Relaxed structures from a DFT study of interstitial Ni in GeSe (Pnma)

They can include metastable forms and reference structures, such as a clean host or a free molecule. Learned potentials proposed many of the starting structures, and made any amorphous part.

A periodic cell (Ge24NiSe24, charge +2), relaxed in r2SCAN+rVV10:
49
Lattice="0 -3.7969 -9.0978 0 -11.3908 0 -10.9665 0 -4.5489" pbc="T T T"
Se -9.408 -8.484 -11.553
Se -9.319 -4.665 -11.506
Se -9.44 -12.292 -11.448
Ge -6.887 -8.458 -10.89
Ge -6.846 -4.628 -10.913
Ge -7.094 -12.243 -10.741
Ge -1.389 -12.438 -9.577
Ge -1.401 -8.584 -9.628
Ge -1.397 -4.777 -9.591
Se -7.193 -10.36 -9.173
Se -7.16 -6.561 -9.237
Se -7.202 -2.751 -9.191
Se -3.831 -12.426 -8.991
Se -3.843 -8.618 -9.04
Se -3.86 -4.818 -9.014
Ge -9.621 -6.564 -8.6
Ge -9.665 -10.437 -8.491
Ge -9.683 -2.747 -8.471
Ge -4.131 -10.504 -7.344
Ge -4.151 -6.752 -7.332
Ge -4.207 -2.936 -7.347
Se -9.306 -8.462 -6.934
Se -9.274 -4.685 -6.89
Se -9.17 -12.248 -6.795
Se -1.631 -10.551 -6.828
Se -1.605 -6.647 -6.843
Se -1.739 -2.93 -6.684
Ge -6.824 -8.385 -6.338
Ge -6.769 -4.647 -6.245
Ge -6.599 -12.265 -6.139
Ge -0.66 -8.582 -5.455
Ge -1.394 -12.377 -5.05
Ge -1.335 -4.839 -5.056
Se -3.671 -8.7 -4.691
Se -7.095 -10.197 -4.551
Se -7.21 -6.579 -4.599
Se -3.887 -12.421 -4.469
Se -3.862 -4.87 -4.462
Se -7.151 -2.795 -4.529
Ge -9.682 -2.702 -4.157
Ge -9.641 -10.378 -4.059
Ge -9.722 -6.647 -4.12
Ni -5.626 -8.607 -3.357
Ge -4.05 -6.91 -3.044
Ge -4.187 -10.528 -2.775
Ge -4.164 -2.95 -2.769
Se -1.712 -10.486 -2.205
Se -1.764 -6.752 -2.154
Se -1.691 -2.892 -2.186

A periodic cell (Ge24NiSe24, charge +2, atomic moments summing to 1.7 μB), relaxed in r2SCAN+rVV10:
49
Lattice="0 -3.7969 -9.0978 0 -11.3908 0 -10.9665 0 -4.5489" pbc="T T T"
Se -9.409 -8.524 -11.558
Se -9.34 -4.723 -11.528
Se -9.483 -12.343 -11.424
Ge -6.912 -8.494 -10.887
Ge -6.873 -4.68 -10.913
Ge -7.134 -12.315 -10.7
Ge -1.399 -8.548 -9.598
Ge -1.429 -4.744 -9.569
Ge -1.42 -12.366 -9.547
Se -7.237 -10.398 -9.172
Se -7.202 -6.598 -9.241
Se -7.23 -2.827 -9.151
Se -3.882 -12.387 -9.003
Se -3.855 -8.595 -9.039
Se -3.888 -4.783 -9.045
Ge -9.638 -6.597 -8.561
Ge -9.685 -10.457 -8.501
Ge -9.681 -2.841 -8.417
Ge -4.241 -2.911 -7.371
Ge -4.139 -10.469 -7.334
Ge -4.14 -6.72 -7.339
Se -9.322 -8.51 -6.916
Se -1.6 -6.601 -6.87
Se -9.19 -12.293 -6.807
Se -1.632 -10.527 -6.845
Se -9.183 -4.766 -6.83
Se -1.775 -2.868 -6.696
Ge -6.836 -8.471 -6.388
Ge -6.635 -12.312 -6.196
Ge -6.65 -4.696 -6.202
Ge -0.738 -8.547 -5.45
Ge -1.371 -12.341 -5.06
Ge -1.317 -4.777 -5.082
Se -3.591 -8.564 -4.674
Se -7.129 -10.285 -4.613
Se -7.144 -6.708 -4.559
Se -3.867 -12.355 -4.462
Se -3.81 -4.811 -4.459
Se -7.101 -2.823 -4.537
Ge -9.638 -2.773 -4.186
Ge -9.66 -10.42 -4.072
Ge -9.688 -6.705 -4.098
Ni -5.721 -8.574 -3.431
Ge -4.063 -10.383 -2.946
Ge -4.039 -6.768 -2.91
Ge -4.154 -2.902 -2.758
Se -1.714 -10.435 -2.19
Se -1.676 -6.687 -2.159
Se -1.685 -2.852 -2.165

A periodic cell (Ge24NiSe24), relaxed in r2SCAN+rVV10:
49
Lattice="0 -3.7969 -9.0978 0 -11.3908 0 -10.9665 0 -4.5489" pbc="T T T"
Ge -9.71 -10.436 -13.087
Se -9.288 -12.35 -11.46
Se -9.285 -4.714 -11.482
Se -9.34 -8.514 -11.442
Ge -6.813 -12.285 -10.873
Ge -6.862 -8.493 -10.89
Ge -6.81 -4.704 -10.862
Ge -1.312 -8.542 -9.598
Se -7.17 -10.392 -9.183
Se -7.134 -6.608 -9.188
Se -7.111 -2.808 -9.193
Se -3.803 -4.777 -9.07
Se -3.732 -12.345 -9.007
Se -3.747 -8.636 -8.94
Ge -9.595 -6.636 -8.592
Ge -9.572 -2.824 -8.595
Ge -9.568 -10.455 -8.475
Ge -4.103 -6.691 -7.355
Ge -4.117 -2.887 -7.391
Ge -3.954 -10.524 -7.208
Se -9.18 -12.347 -6.871
Se -9.245 -8.517 -6.888
Se -9.258 -4.727 -6.927
Se -1.626 -6.654 -6.78
Se -1.639 -2.866 -6.77
Se -1.493 -10.493 -6.646
Ge -6.683 -12.322 -6.252
Ge -6.766 -8.444 -6.273
Ge -6.783 -4.705 -6.262
Ge -1.314 -4.754 -5.114
Ge -1.43 -12.613 -4.831
Ge -1.389 -8.27 -4.801
Se -7.096 -10.39 -4.615
Se -7.2 -6.586 -4.586
Se -7.141 -2.829 -4.577
Se -3.947 -12.443 -4.501
Se -3.908 -8.504 -4.549
Se -3.819 -4.772 -4.534
Ni -0.821 -10.466 -4.417
Ge -9.587 -10.424 -4.071
Ge -9.63 -2.836 -4.058
Ge -4.396 -10.46 -2.931
Ge -4.248 -6.64 -2.842
Ge -4.245 -2.943 -2.811
Se -1.841 -10.448 -2.311
Se -1.723 -6.634 -2.229
Se -1.724 -2.875 -2.183
Ge -1.303 -8.543 -0.612
Ge -1.359 -0.942 -0.579

A periodic cell (Ge24NiSe24, charge +1, atomic moments summing to 0.9 μB), relaxed in r2SCAN+rVV10:
49
Lattice="0 -3.7969 -9.0978 0 -11.3908 0 -10.9665 0 -4.5489" pbc="T T T"
Se -9.401 -8.502 -11.514
Se -9.317 -4.696 -11.492
Se -9.449 -12.315 -11.426
Ge -6.873 -8.474 -10.876
Ge -6.837 -4.658 -10.885
Ge -7.071 -12.272 -10.743
Ge -1.372 -12.397 -9.609
Ge -1.387 -8.569 -9.628
Ge -1.392 -4.74 -9.615
Se -7.2 -10.373 -9.168
Se -7.17 -6.587 -9.211
Se -7.209 -2.777 -9.164
Se -3.825 -12.401 -8.999
Se -3.84 -8.604 -9.037
Se -3.85 -4.807 -9.02
Ge -9.631 -6.585 -8.588
Ge -9.667 -10.419 -8.509
Ge -9.684 -2.794 -8.503
Ge -4.114 -10.487 -7.336
Ge -4.117 -6.745 -7.317
Ge -4.173 -2.923 -7.348
Se -9.284 -8.477 -6.926
Se -9.278 -4.711 -6.88
Se -9.238 -12.278 -6.832
Se -1.614 -10.543 -6.822
Se -1.591 -6.624 -6.834
Se -1.705 -2.894 -6.703
Ge -6.788 -8.425 -6.306
Ge -6.781 -4.677 -6.254
Ge -6.705 -12.283 -6.213
Ge -0.786 -8.578 -5.386
Ge -1.341 -4.794 -5.055
Ge -1.392 -12.367 -5.041
Se -3.603 -8.622 -4.664
Se -7.133 -10.278 -4.581
Se -7.19 -6.607 -4.579
Se -7.155 -2.803 -4.561
Se -3.878 -12.395 -4.501
Se -3.836 -4.829 -4.498
Ge -9.707 -6.663 -4.086
Ge -9.677 -2.759 -4.117
Ge -9.671 -10.402 -4.047
Ni -5.659 -8.644 -3.422
Ge -4.069 -6.834 -2.962
Ge -4.22 -10.512 -2.779
Ge -4.161 -2.923 -2.822
Se -1.721 -10.448 -2.224
Se -1.689 -6.705 -2.186
Se -1.694 -2.872 -2.189

A periodic cell (Ge24NiSe24, charge +3, atomic moments summing to 0.9 μB), relaxed in r2SCAN+rVV10:
49
Lattice="0 -3.7969 -9.0978 0 -11.3908 0 -10.9665 0 -4.5489" pbc="T T T"
Se -9.397 -8.522 -11.577
Se -9.473 -12.327 -11.455
Se -9.338 -4.712 -11.54
Ge -6.906 -8.482 -10.902
Ge -6.878 -4.648 -10.942
Ge -7.15 -12.312 -10.715
Ge -1.413 -8.566 -9.589
Ge -1.439 -12.395 -9.505
Ge -1.444 -4.757 -9.537
Se -7.19 -6.57 -9.274
Se -7.228 -10.404 -9.204
Se -7.208 -2.809 -9.169
Se -3.896 -12.396 -9.003
Se -3.865 -8.609 -9.044
Se -3.904 -4.801 -9.044
Ge -9.618 -6.592 -8.571
Ge -9.683 -10.472 -8.49
Ge -9.672 -2.819 -8.4
Ge -4.285 -2.918 -7.38
Ge -4.179 -10.477 -7.34
Ge -4.178 -6.73 -7.35
Se -9.305 -8.507 -6.924
Se -1.623 -6.606 -6.868
Se -9.141 -12.28 -6.785
Se -1.667 -10.521 -6.845
Se -9.146 -4.754 -6.848
Se -1.824 -2.878 -6.678
Ge -6.825 -8.466 -6.398
Ge -6.571 -12.312 -6.159
Ge -6.607 -4.69 -6.179
Ge -0.662 -8.543 -5.501
Ge -1.378 -12.334 -5.065
Ge -1.303 -4.789 -5.082
Se -3.646 -8.574 -4.698
Se -7.117 -10.253 -4.599
Se -7.14 -6.719 -4.553
Se -7.099 -2.822 -4.517
Se -3.879 -12.357 -4.428
Se -3.809 -4.825 -4.429
Ge -9.638 -2.756 -4.206
Ge -9.646 -10.415 -4.087
Ge -9.687 -6.693 -4.125
Ni -5.699 -8.554 -3.403
Ge -4.062 -10.367 -2.963
Ge -4.041 -6.797 -2.944
Ge -4.145 -2.914 -2.713
Se -1.743 -10.447 -2.16
Se -1.723 -6.727 -2.127
Se -1.678 -2.857 -2.143

A periodic cell (Ge24NiSe24, charge +3, atomic moments summing to 0.8 μB), relaxed in r2SCAN+rVV10:
49
Lattice="0 -3.7969 -9.0978 0 -11.3908 0 -10.9665 0 -4.5489" pbc="T T T"
Ge -9.569 -6.576 -13.044
Se -9.139 -12.255 -11.456
Se -9.128 -8.508 -11.463
Se -9.124 -4.677 -11.375
Ge -6.692 -12.297 -10.673
Ge -6.69 -8.388 -10.616
Ge -6.648 -4.645 -10.542
Ge -1.302 -12.4 -9.598
Ge -1.359 -4.793 -9.569
Se -3.758 -8.586 -9.104
Se -3.799 -12.435 -9.049
Se -7.263 -10.366 -9.032
Se -3.837 -4.826 -8.98
Se -7.248 -2.715 -8.962
Se -7.395 -6.612 -8.949
Ge -9.816 -2.832 -8.576
Ge -9.819 -10.381 -8.513
Ge -10.087 -6.573 -8.404
Ge -4.056 -10.501 -7.556
Ge -4.11 -6.753 -7.338
Ge -4.109 -2.937 -7.288
Se -9.518 -12.31 -6.856
Ni -6.287 -10.305 -6.919
Se -1.711 -10.488 -6.76
Se -9.459 -8.502 -6.792
Se -1.643 -6.693 -6.751
Se -9.433 -4.642 -6.84
Se -1.617 -2.88 -6.773
Ge -7.017 -8.09 -6.652
Ge -6.893 -4.597 -6.471
Ge -7.135 -12.345 -6.31
Ge -1.329 -12.395 -5.077
Ge -1.298 -8.584 -5.099
Ge -1.303 -4.768 -5.102
Se -7.062 -6.53 -4.779
Se -7.017 -10.374 -4.67
Se -7.069 -2.765 -4.709
Se -3.78 -12.421 -4.521
Se -3.737 -8.594 -4.515
Se -3.758 -4.806 -4.508
Ge -9.501 -10.405 -3.992
Ge -9.541 -6.605 -4.048
Ge -4.161 -10.519 -2.881
Ge -4.103 -6.717 -2.86
Ge -4.138 -2.92 -2.84
Se -1.713 -10.502 -2.152
Se -1.623 -6.679 -2.177
Se -1.67 -2.862 -2.197
Ge -1.255 -4.739 -0.527

A periodic cell (Ge24NiSe24, charge +1, atomic moments summing to 0.8 μB), relaxed in r2SCAN+rVV10:
49
Lattice="0 -3.7969 -9.0978 0 -11.3908 0 -10.9665 0 -4.5489" pbc="T T T"
Se -9.409 -8.507 -11.524
Se -9.329 -4.713 -11.492
Se -9.475 -12.322 -11.427
Ge -6.883 -8.482 -10.864
Ge -6.845 -4.672 -10.903
Ge -7.093 -12.272 -10.76
Ge -1.363 -12.391 -9.603
Ge -1.376 -8.57 -9.636
Ge -1.388 -4.756 -9.61
Se -7.209 -10.384 -9.169
Se -7.167 -6.593 -9.207
Se -7.208 -2.782 -9.187
Se -3.821 -12.401 -9.005
Se -3.828 -8.601 -9.042
Se -3.853 -4.808 -9.016
Ge -9.619 -6.603 -8.564
Ge -9.675 -10.418 -8.496
Ge -9.678 -2.811 -8.509
Ge -4.121 -10.482 -7.344
Ge -4.108 -6.739 -7.325
Ge -4.178 -2.919 -7.348
Se -9.258 -8.489 -6.907
Se -9.25 -4.72 -6.877
Se -9.252 -12.294 -6.838
Se -1.621 -10.528 -6.82
Se -1.584 -6.622 -6.829
Se -1.712 -2.899 -6.705
Ge -6.744 -8.442 -6.26
Ge -6.724 -12.287 -6.22
Ge -6.748 -4.678 -6.237
Ge -0.718 -8.571 -5.412
Ge -1.388 -12.364 -5.051
Ge -1.348 -4.796 -5.046
Se -7.158 -10.317 -4.567
Se -3.621 -8.622 -4.617
Se -7.193 -6.612 -4.554
Se -7.146 -2.805 -4.559
Se -3.867 -12.383 -4.508
Se -3.839 -4.828 -4.494
Ge -9.726 -6.681 -4.089
Ge -9.674 -2.758 -4.134
Ge -9.693 -10.418 -4.048
Ni -5.75 -8.544 -3.501
Ge -4.096 -6.804 -2.904
Ge -4.188 -10.443 -2.838
Ge -4.159 -2.909 -2.827
Se -1.692 -10.457 -2.204
Se -1.679 -6.705 -2.184
Se -1.69 -2.872 -2.199

A periodic cell (Ge24NiSe24, charge +1, atomic moments summing to 0.8 μB), relaxed in r2SCAN+rVV10:
49
Lattice="0 -3.7969 -9.0978 0 -11.3908 0 -10.9665 0 -4.5489" pbc="T T T"
Ge -9.675 -10.416 -13.089
Se -9.297 -4.717 -11.453
Se -9.283 -12.322 -11.448
Se -9.307 -8.507 -11.435
Ge -6.837 -8.479 -10.853
Ge -6.826 -4.695 -10.853
Ge -6.819 -12.285 -10.845
Se -7.115 -10.385 -9.156
Se -7.126 -6.594 -9.164
Se -7.117 -2.805 -9.171
Se -3.691 -12.384 -9.023
Se -3.667 -8.607 -9.018
Se -3.687 -4.792 -9.031
Ge -9.587 -6.637 -8.609
Ge -9.585 -2.815 -8.614
Ge -9.512 -10.429 -8.479
Ge -4.084 -6.706 -7.377
Ge -4.096 -2.898 -7.372
Ge -3.979 -10.492 -7.309
Se -9.235 -12.339 -6.874
Se -9.255 -8.502 -6.888
Se -9.288 -4.72 -6.945
Se -1.511 -10.494 -6.666
Se -1.616 -2.897 -6.665
Se -1.609 -6.664 -6.634
Ge -6.761 -12.299 -6.268
Ge -6.786 -8.459 -6.278
Ge -6.816 -4.696 -6.279
Ge -1.528 -12.522 -4.943
Ge -1.365 -4.759 -4.933
Ge -1.524 -8.333 -4.818
Se -7.136 -10.389 -4.606
Se -7.186 -6.584 -4.599
Se -7.166 -2.814 -4.6
Se -3.98 -12.422 -4.523
Se -3.985 -8.551 -4.518
Se -3.883 -4.793 -4.512
Ni -0.766 -10.426 -4.397
Ge -9.609 -10.412 -4.033
Ge -9.635 -2.83 -4.026
Ge -4.354 -10.501 -2.871
Ge -4.309 -6.664 -2.816
Ge -4.276 -2.932 -2.817
Se -1.787 -10.47 -2.302
Se -1.74 -6.688 -2.301
Se -1.725 -2.86 -2.289
Ge -1.246 -8.544 -0.626
Ge -1.215 -4.758 -0.643
Ge -1.24 -0.986 -0.641

A periodic cell (Ge24NiSe24), relaxed in r2SCAN+rVV10:
49
Lattice="0 -3.7969 -9.0978 0 -11.3908 0 -10.9665 0 -4.5489" pbc="T T T"
Se -9.279 -12.284 -11.623
Se -9.339 -8.533 -11.522
Se -9.356 -4.693 -11.53
Ge -6.888 -8.472 -10.87
Ge -6.906 -4.68 -10.874
Ge -6.729 -12.262 -10.739
Ge -1.497 -12.376 -9.545
Ge -1.404 -8.563 -9.494
Ge -1.413 -4.771 -9.495
Se -7.236 -10.366 -9.158
Se -7.269 -6.588 -9.194
Se -7.255 -2.805 -9.174
Se -3.983 -12.398 -9.086
Se -3.908 -8.568 -9.07
Se -3.922 -4.821 -9.086
Ge -9.696 -10.437 -8.504
Ge -9.711 -6.636 -8.524
Ge -9.722 -2.798 -8.52
Ni -0.696 -12.417 -7.396
Ge -4.287 -10.478 -7.396
Ge -4.218 -6.695 -7.369
Ge -4.312 -2.939 -7.398
Se -9.311 -4.716 -6.883
Se -1.78 -2.981 -6.856
Se -9.261 -12.315 -6.85
Se -1.764 -10.384 -6.835
Se -9.265 -8.518 -6.841
Se -1.693 -6.678 -6.792
Ge -6.742 -12.304 -6.276
Ge -6.737 -8.512 -6.294
Ge -6.79 -4.677 -6.328
Ge -1.22 -4.775 -5.152
Ge -1.145 -12.316 -5.075
Ge -1.259 -8.547 -5.126
Se -7.049 -10.409 -4.615
Se -7.028 -6.581 -4.647
Se -7.116 -2.815 -4.609
Se -3.649 -12.399 -4.524
Se -3.715 -8.587 -4.48
Se -3.673 -4.795 -4.472
Ge -9.602 -10.39 -4.163
Ge -9.546 -6.604 -4.188
Ge -9.616 -2.821 -4.105
Ge -4.098 -10.533 -2.862
Ge -4.104 -6.699 -2.826
Ge -4.066 -2.893 -2.819
Se -1.648 -10.454 -2.102
Se -1.651 -6.692 -2.088
Se -1.633 -2.876 -2.13

A periodic cell (Ge24NiSe24), relaxed in r2SCAN+rVV10:
49
Lattice="0 -3.7969 -9.0978 0 -11.3908 0 -10.9665 0 -4.5489" pbc="T T T"
Ge -9.657 -10.451 -13.073
Ge -9.626 -14.255 -13.049
Ge -9.653 -6.627 -13.042
Se -9.197 -12.334 -11.409
Se -9.269 -8.547 -11.414
Se -9.195 -4.749 -11.4
Ge -6.7 -12.28 -10.756
Ge -6.768 -8.505 -10.771
Ge -6.644 -4.677 -10.757
Ge -1.4 -12.383 -9.532
Ge -1.403 -8.567 -9.549
Se -7.159 -10.403 -9.098
Se -7.227 -6.643 -9.073
Se -7.24 -2.787 -9.086
Se -3.888 -12.43 -9.036
Se -3.884 -8.577 -9.047
Se -3.694 -4.799 -9.003
Ge -9.687 -10.435 -8.622
Ge -9.753 -6.652 -8.562
Ge -9.768 -2.864 -8.584
Ni -6.01 -4.695 -8.33
Ge -4.224 -10.503 -7.384
Ge -4.254 -6.653 -7.341
Ge -4.205 -2.959 -7.326
Se -9.405 -12.32 -6.91
Se -9.398 -8.562 -6.896
Se -9.453 -4.744 -6.876
Se -1.728 -10.457 -6.766
Se -1.687 -6.663 -6.712
Se -1.616 -2.881 -6.722
Ge -6.899 -12.298 -6.317
Ge -6.912 -8.514 -6.35
Ge -7.006 -4.698 -6.292
Ge -1.32 -12.35 -5.101
Ge -1.377 -8.558 -5.06
Ge -1.311 -4.763 -5.06
Se -7.202 -6.601 -4.67
Se -7.187 -10.424 -4.636
Se -7.197 -2.824 -4.646
Se -3.786 -12.4 -4.481
Se -3.802 -4.786 -4.457
Se -3.843 -8.6 -4.439
Ge -4.12 -10.543 -2.774
Ge -4.174 -6.691 -2.789
Ge -4.144 -2.884 -2.793
Se -1.637 -10.448 -2.197
Se -1.668 -2.899 -2.203
Se -1.721 -6.693 -2.116
Ge -1.054 -0.981 -0.653

A periodic cell (Ge24NiSe24, charge +3, atomic moments summing to 0.8 μB), relaxed in r2SCAN+rVV10:
49
Lattice="0 -3.7969 -9.0978 0 -11.3908 0 -10.9665 0 -4.5489" pbc="T T T"
Ge -9.685 -14.197 -13.063
Ge -9.675 -10.414 -13.04
Ge -9.702 -6.633 -13.047
Se -9.272 -12.31 -11.386
Se -9.295 -8.51 -11.381
Se -9.306 -4.718 -11.406
Ge -6.808 -12.284 -10.813
Ge -6.817 -8.448 -10.836
Ge -6.811 -4.679 -10.843
Se -7.182 -10.364 -9.164
Se -3.629 -12.407 -9.079
Se -3.47 -8.622 -9.108
Se -7.093 -6.571 -9.143
Se -7.096 -2.797 -9.14
Se -3.522 -4.819 -9.03
Ge -9.563 -6.616 -8.69
Ge -9.582 -2.807 -8.703
Ge -9.555 -10.395 -8.467
Ge -4.013 -10.447 -7.451
Ge -4.029 -6.749 -7.463
Ge -4.088 -2.91 -7.424
Se -9.325 -4.708 -7.006
Se -9.3 -12.33 -6.936
Se -9.283 -8.475 -6.931
Se -1.55 -10.555 -6.678
Se -1.622 -2.921 -6.585
Se -1.604 -6.691 -6.506
Ge -6.82 -8.478 -6.255
Ge -6.857 -4.676 -6.261
Ge -6.838 -12.271 -6.244
Ge -1.666 -12.471 -5.027
Ge -1.449 -4.761 -4.828
Ge -1.624 -8.253 -4.651
Se -7.229 -10.376 -4.592
Se -7.22 -6.579 -4.599
Se -7.264 -2.798 -4.605
Se -4.044 -8.611 -4.465
Se -3.959 -4.794 -4.483
Se -4.034 -12.456 -4.448
Ni -0.851 -10.384 -4.446
Ge -4.305 -10.539 -2.767
Ge -4.415 -6.67 -2.798
Ge -4.206 -2.975 -2.699
Se -1.762 -6.76 -2.421
Se -1.618 -2.83 -2.392
Se -1.715 -10.494 -2.302
Ge -0.887 -4.742 -0.841
Ge -1.151 -8.544 -0.678
Ge -1.033 -1.02 -0.687

A periodic cell (Ge48NiSe48, charge +3, atomic moments summing to 0.9 μB), relaxed in r2SCAN+rVV10:
97
Lattice="-10.9665 0 9.0978 10.9665 0 9.0978 0 11.3908 9.0978" pbc="T T T"
Se -1.629 0.931 2.318
Ge -1.386 2.829 4.019
Se 3.852 0.967 4.517
Ge 1.29 0.896 5.062
Ge 1.281 4.838 5.073
Ge -4.086 0.947 6.275
Se 1.605 2.859 6.735
Se -1.538 4.798 6.747
Se -1.539 0.885 6.758
Se 1.679 6.665 6.8
Ge 4.178 2.859 7.427
Ge -0.706 2.845 8.202
Ge -1.305 6.622 8.535
Se -3.653 2.834 8.915
Se -7.087 1.098 9.028
Se 3.879 0.96 9.087
Se 7.11 2.836 9.148
Se 3.889 4.752 9.09
Se -3.855 6.588 9.14
Ge -9.627 0.968 9.621
Ge 1.401 4.751 9.648
Ge 1.386 8.555 9.573
Ge 1.394 0.964 9.659
Ni -5.677 2.855 10.224
Ge -4.021 1.037 10.684
Ge -3.998 4.643 10.676
Ge 6.83 0.923 10.846
Ge 6.846 4.741 10.862
Ge -4.112 8.516 10.872
Se 1.628 6.67 11.303
Se 1.64 10.457 11.287
Se -9.435 2.862 11.351
Se 1.643 2.858 11.352
Se -1.612 8.508 11.408
Se -1.656 0.987 11.458
Se -1.637 4.696 11.459
Ge 4.153 2.86 11.905
Ge -6.837 6.659 11.871
Ge 4.143 6.666 11.878
Ge 4.13 10.464 11.855
Ge -7.078 2.858 12.058
Ge -1.371 6.641 13.138
Ge -1.338 10.418 13.106
Ge -1.37 2.837 13.21
Se 3.885 0.948 13.597
Se -7.123 4.75 13.611
Se 3.874 4.775 13.589
Se -7.081 8.54 13.578
Se 3.882 8.584 13.57
Se 7.094 2.839 13.672
Se -3.861 6.602 13.69
Se 7.128 6.645 13.657
Se -3.836 10.421 13.671
Se -3.845 2.834 13.772
Ge 1.373 4.797 14.149
Ge 1.382 0.931 14.164
Ge 1.381 8.541 14.214
Ge -4.096 0.925 15.443
Ge -4.107 4.735 15.444
Ge 6.881 4.729 15.371
Ge -4.15 8.522 15.356
Ge 6.833 8.529 15.357
Se 1.584 2.872 15.826
Se 1.715 6.638 15.91
Se 1.658 10.453 15.894
Se -1.608 0.918 15.998
Se -1.617 4.748 15.992
Se -1.647 8.528 15.987
Se 9.338 8.535 15.972
Ge 4.066 2.885 16.276
Ge -6.76 6.652 16.485
Ge 4.236 6.69 16.474
Ge -6.692 10.441 16.483
Ge 4.178 10.459 16.476
Ge -1.305 10.449 17.637
Ge -1.361 2.836 17.682
Ge -1.349 6.647 17.694
Ge 9.61 10.411 17.697
Se 3.869 4.646 18.141
Se -7.06 8.561 18.173
Se 3.873 8.555 18.173
Se -3.845 6.662 18.273
Se 7.11 10.404 18.251
Se -3.851 10.48 18.252
Ge 1.329 4.76 18.732
Ge 1.351 8.563 18.703
Ge -4.102 8.546 19.985
Se 1.642 6.658 20.406
Se 1.623 10.45 20.426
Se -1.614 4.734 20.514
Se -1.603 8.563 20.507
Ge 4.14 10.454 20.978
Ge -1.342 6.643 22.202
Ge -1.356 10.439 22.229
Se -3.843 10.454 22.789
Ge 1.384 8.586 23.329
Se 1.741 10.479 25.02

A periodic cell (Ge48NiSe48, charge +2, atomic moments summing to 1.7 μB), relaxed in r2SCAN+rVV10:
97
Lattice="-10.9665 0 9.0978 10.9665 0 9.0978 0 11.3908 9.0978" pbc="T T T"
Se -1.623 0.936 2.304
Ge -1.383 2.84 4.005
Se 3.836 0.944 4.544
Ge 1.292 0.884 5.096
Ge 1.291 4.815 5.096
Ge -4.073 0.945 6.271
Se -1.532 0.886 6.739
Se -1.535 4.798 6.738
Se 1.594 2.85 6.76
Se 1.653 6.665 6.813
Ge 4.155 2.85 7.424
Ge -0.795 2.842 8.227
Ge -1.314 6.63 8.524
Se -3.635 2.845 8.914
Se -7.095 1.068 9.034
Se 3.877 0.951 9.09
Se 7.103 2.842 9.134
Se 3.879 4.751 9.085
Se -3.846 6.6 9.124
Ge 1.372 8.549 9.604
Ge -9.628 0.959 9.656
Ge 1.389 0.956 9.668
Ge 1.391 4.746 9.657
Ni -5.696 2.85 10.217
Ge -4.014 1.02 10.684
Ge -4.007 4.662 10.69
Ge 6.839 0.933 10.838
Ge 6.846 4.75 10.84
Ge -4.108 8.514 10.859
Se 1.633 6.657 11.321
Se 1.646 10.443 11.319
Se -1.634 0.978 11.439
Se -9.437 2.85 11.39
Se 1.643 2.855 11.362
Se -1.627 4.703 11.437
Se -1.611 8.508 11.386
Ge 4.157 2.855 11.916
Ge -6.829 6.644 11.895
Ge 4.145 6.654 11.894
Ge 4.14 10.449 11.886
Ge -7.062 2.848 12.085
Ge -1.362 6.638 13.118
Ge -1.338 10.417 13.087
Ge -1.383 2.839 13.186
Se 3.879 0.945 13.61
Se -7.132 4.748 13.643
Se 3.877 4.766 13.606
Se -7.088 8.532 13.599
Se 3.878 8.562 13.592
Se -3.861 2.841 13.747
Se 7.096 2.841 13.665
Se -3.856 6.614 13.677
Se 7.125 6.653 13.652
Se -3.836 10.42 13.655
Ge 1.374 0.926 14.159
Ge 1.374 4.788 14.162
Ge 1.379 8.526 14.223
Ge 6.835 8.543 15.346
Ge -4.101 0.937 15.432
Ge -4.101 4.747 15.428
Ge 6.89 4.735 15.366
Ge -4.128 8.532 15.352
Se 1.58 2.855 15.832
Se 1.711 6.633 15.918
Se 1.659 10.427 15.911
Se -1.61 0.933 15.979
Se -1.611 4.749 15.98
Se -1.626 8.529 15.968
Se 9.336 8.543 15.965
Ge 4.057 2.86 16.292
Ge -6.798 6.647 16.472
Ge 4.225 6.673 16.48
Ge -6.744 10.427 16.468
Ge 4.172 10.442 16.488
Ge -1.317 10.445 17.625
Ge -1.366 2.84 17.676
Ge -1.358 6.646 17.682
Ge 9.602 10.425 17.681
Se 3.872 4.64 18.143
Se -3.854 6.663 18.246
Se 3.883 8.537 18.183
Se -7.078 8.551 18.168
Se 7.108 10.408 18.248
Se -3.85 10.472 18.219
Ge 1.363 8.544 18.716
Ge 1.337 4.745 18.76
Ge -4.105 8.554 19.954
Se 1.643 6.65 20.428
Se 1.629 10.435 20.433
Se -1.618 4.745 20.502
Se -1.609 8.566 20.486
Ge 4.143 10.444 21
Ge -1.343 6.657 22.189
Ge -1.366 10.437 22.218
Se -3.86 10.466 22.774
Ge 1.378 8.569 23.319
Se 1.708 10.467 25.012
